Relaxed structures: Ta

Films of Ta with (001) faces were cut to different thicknesses. Each has the bulk's composition, and bare surfaces. The in-plane lattice was held at the bulk's, and all atoms relaxed.

The (001) surface of Ta (Im-3m), 13.3 Å film, relaxed in PBE (GPAW):
8
Lattice="3.3188 0 0 0 3.3188 0 0 0 24.6118" pbc="T T F"
Ta 1.659 1.659 6.666
Ta 0 0 8.119
Ta 1.659 1.659 9.787
Ta 0 0 11.494
Ta 1.659 1.659 13.118
Ta 0 0 14.825
Ta 1.659 1.659 16.493
Ta 0 0 17.946

The (001) surface of Ta (Im-3m), 16.6 Å film, relaxed in PBE (GPAW):
10
Lattice="3.3188 0 0 0 3.3188 0 0 0 27.9295" pbc="T T F"
Ta 1.659 1.659 6.645
Ta 0 0 8.107
Ta 1.659 1.659 9.765
Ta 0 0 11.469
Ta 1.659 1.659 13.126
Ta 0 0 14.804
Ta 1.659 1.659 16.46
Ta 0 0 18.164
Ta 1.659 1.659 19.822
Ta 0 0 21.284
